Relaxed structures: Rh2NiGa3

In Rh2NiGa3, one Ga atom in 12 (14-fold site) was replaced by Al, Zn or Sn. All runs used one cell of 24 atoms, in which the atoms and the lattice relaxed.

Rh2NiGa3 (P4/mmm), relaxed in r2SCAN:
{"group": "P4/mmm", "cell": {"a": 3.006, "c": 8.643}, "sites": [["Ga", "1d", 0.5, 0.5, 0.5], ["Ga", "2h", 0.5, 0.5, 0.1539], ["Ni", "1a", 0, 0, 0], ["Rh", "2g", 0, 0, 0.327]]}

Rh2NiGa3 (P4/mmm), relaxed in PBEsol:
{"group": "P4/mmm", "cell": {"a": 2.999, "c": 8.628}, "sites": [["Ga", "1d", 0.5, 0.5, 0.5], ["Ga", "2h", 0.5, 0.5, 0.1543], ["Ni", "1a", 0, 0, 0], ["Rh", "2g", 0, 0, 0.3269]]}

Rh2NiGa3 (P4/mmm), relaxed in r2SCAN+rVV10:
{"group": "P4/mmm", "cell": {"a": 2.996, "c": 8.612}, "sites": [["Ga", "1d", 0.5, 0.5, 0.5], ["Ga", "2h", 0.5, 0.5, 0.1538], ["Ni", "1a", 0, 0, 0], ["Rh", "2g", 0, 0, 0.327]]}

Al substituting for Ga (14-fold site) in Rh2NiGa3 (P4/mmm), 1 in 12, relaxed in r2SCAN:
{"group": "I4mm", "cell": {"a": 6.003, "c": 17.304}, "sites": [["Al", "2a", 0, 0, 0.3295], ["Ga", "2a", 0, 0, 0.0008], ["Ga", "2a", 0, 0, 0.1741], ["Ga", "2a", 0, 0, 0.4993], ["Ga", "2a", 0, 0, 0.673], ["Ga", "2a", 0, 0, 0.8263], ["Ga", "4b", 0, 0.5, 0.1729], ["Ga", "4b", 0, 0.5, 0.3266], ["Ga", "4b", 0, 0.5, 0.4999], ["Ni", "8c", 0.2482, 0.2482, 0.2499], ["Rh", "8c", 0.2496, 0.2496, 0.9133], ["Rh", "8c", 0.2498, 0.2498, 0.5863]]}

Al substituting for Ga (14-fold site) in Rh2NiGa3 (P4/mmm), 1 in 12, relaxed in PBEsol:
{"group": "I4mm", "cell": {"a": 5.985, "c": 17.282}, "sites": [["Al", "2a", 0, 0, 0.3295], ["Ga", "2a", 0, 0, 0.0008], ["Ga", "2a", 0, 0, 0.1738], ["Ga", "2a", 0, 0, 0.4993], ["Ga", "2a", 0, 0, 0.6729], ["Ga", "2a", 0, 0, 0.8265], ["Ga", "4b", 0, 0.5, 0.1728], ["Ga", "4b", 0, 0.5, 0.3268], ["Ga", "4b", 0, 0.5, 0.4999], ["Ni", "8c", 0.2484, 0.2484, 0.2499], ["Rh", "8c", 0.2495, 0.2495, 0.9133], ["Rh", "8c", 0.2498, 0.2498, 0.5864]]}

Al substituting for Ga (14-fold site) in Rh2NiGa3 (P4/mmm), 1 in 12, relaxed in r2SCAN+rVV10:
{"group": "I4mm", "cell": {"a": 5.982, "c": 17.251}, "sites": [["Al", "2a", 0, 0, 0.3294], ["Ga", "2a", 0, 0, 0.0008], ["Ga", "2a", 0, 0, 0.1741], ["Ga", "2a", 0, 0, 0.4993], ["Ga", "2a", 0, 0, 0.6731], ["Ga", "2a", 0, 0, 0.8263], ["Ga", "4b", 0, 0.5, 0.1729], ["Ga", "4b", 0, 0.5, 0.3266], ["Ga", "4b", 0, 0.5, 0.4999], ["Ni", "8c", 0.2483, 0.2483, 0.2499], ["Rh", "8c", 0.2495, 0.2495, 0.9133], ["Rh", "8c", 0.2498, 0.2498, 0.5863]]}

Zn substituting for Ga (14-fold site) in Rh2NiGa3 (P4/mmm), 1 in 12, relaxed in r2SCAN:
{"group": "I4mm", "cell": {"a": 6.006, "c": 17.275}, "sites": [["Ga", "2a", 0, 0, 0.1749], ["Ga", "2a", 0, 0, 0.4982], ["Ga", "2a", 0, 0, 0.6718], ["Ga", "2a", 0, 0, 0.8279], ["Ga", "2a", 0, 0, 0], ["Ga", "4b", 0, 0.5, 0.1729], ["Ga", "4b", 0, 0.5, 0.3275], ["Ga", "4b", 0, 0.5, 0.4999], ["Ni", "8c", 0.2457, 0.2457, 0.7495], ["Rh", "8c", 0.2487, 0.2487, 0.9141], ["Rh", "8c", 0.2497, 0.2497, 0.0866], ["Zn", "2a", 0, 0, 0.3258]]}

Zn substituting for Ga (14-fold site) in Rh2NiGa3 (P4/mmm), 1 in 12, relaxed in PBEsol:
{"group": "I4mm", "cell": {"a": 5.989, "c": 17.242}, "sites": [["Ga", "2a", 0, 0, 0.1749], ["Ga", "2a", 0, 0, 0.4983], ["Ga", "2a", 0, 0, 0.6717], ["Ga", "2a", 0, 0, 0.8281], ["Ga", "2a", 0, 0, 0.9999], ["Ga", "4b", 0, 0.5, 0.1728], ["Ga", "4b", 0, 0.5, 0.3276], ["Ga", "4b", 0, 0.5, 0.4999], ["Ni", "8c", 0.2454, 0.2454, 0.7496], ["Rh", "8c", 0.2489, 0.2489, 0.914], ["Rh", "8c", 0.2496, 0.2496, 0.0866], ["Zn", "2a", 0, 0, 0.3257]]}

Zn substituting for Ga (14-fold site) in Rh2NiGa3 (P4/mmm), 1 in 12, relaxed in r2SCAN+rVV10:
{"group": "I4mm", "cell": {"a": 5.983, "c": 17.232}, "sites": [["Ga", "2a", 0, 0, 0.1749], ["Ga", "2a", 0, 0, 0.4983], ["Ga", "2a", 0, 0, 0.672], ["Ga", "2a", 0, 0, 0.8278], ["Ga", "2a", 0, 0, 0], ["Ga", "4b", 0, 0.5, 0.173], ["Ga", "4b", 0, 0.5, 0.3275], ["Ga", "4b", 0, 0.5, 0.4999], ["Ni", "8c", 0.246, 0.246, 0.7495], ["Rh", "8c", 0.2487, 0.2487, 0.9141], ["Rh", "8c", 0.2497, 0.2497, 0.0866], ["Zn", "2a", 0, 0, 0.3258]]}

Sn substituting for Ga (14-fold site) in Rh2NiGa3 (P4/mmm), 1 in 12, relaxed in r2SCAN:
{"group": "I4mm", "cell": {"a": 5.942, "c": 18.093}, "sites": [["Ga", "2a", 0, 0, 0.0014], ["Ga", "2a", 0, 0, 0.1699], ["Ga", "2a", 0, 0, 0.5019], ["Ga", "2a", 0, 0, 0.6691], ["Ga", "2a", 0, 0, 0.8294], ["Ga", "4b", 0, 0.5, 0.0012], ["Ga", "4b", 0, 0.5, 0.1722], ["Ga", "4b", 0, 0.5, 0.3275], ["Ni", "8c", 0.2384, 0.2384, 0.7473], ["Rh", "8c", 0.2483, 0.2483, 0.9175], ["Rh", "8c", 0.2493, 0.2493, 0.0856], ["Sn", "2a", 0, 0, 0.3252]]}

Sn substituting for Ga (14-fold site) in Rh2NiGa3 (P4/mmm), 1 in 12, relaxed in PBEsol:
{"group": "I4mm", "cell": {"a": 5.93, "c": 18.042}, "sites": [["Ga", "2a", 0, 0, 0.0014], ["Ga", "2a", 0, 0, 0.1699], ["Ga", "2a", 0, 0, 0.5017], ["Ga", "2a", 0, 0, 0.6687], ["Ga", "2a", 0, 0, 0.8297], ["Ga", "4b", 0, 0.5, 0.0012], ["Ga", "4b", 0, 0.5, 0.1721], ["Ga", "4b", 0, 0.5, 0.3278], ["Ni", "8c", 0.2379, 0.2379, 0.7472], ["Rh", "8c", 0.2482, 0.2482, 0.9174], ["Rh", "8c", 0.2492, 0.2492, 0.0857], ["Sn", "2a", 0, 0, 0.3251]]}

Sn substituting for Ga (14-fold site) in Rh2NiGa3 (P4/mmm), 1 in 12, relaxed in r2SCAN+rVV10:
{"group": "I4mm", "cell": {"a": 5.918, "c": 18.053}, "sites": [["Ga", "2a", 0, 0, 0.0014], ["Ga", "2a", 0, 0, 0.1701], ["Ga", "2a", 0, 0, 0.5018], ["Ga", "2a", 0, 0, 0.6692], ["Ga", "2a", 0, 0, 0.8293], ["Ga", "4b", 0, 0.5, 0.0013], ["Ga", "4b", 0, 0.5, 0.1723], ["Ga", "4b", 0, 0.5, 0.3274], ["Ni", "8c", 0.2387, 0.2387, 0.7472], ["Rh", "8c", 0.2483, 0.2483, 0.9175], ["Rh", "8c", 0.2493, 0.2493, 0.0856], ["Sn", "2a", 0, 0, 0.3252]]}
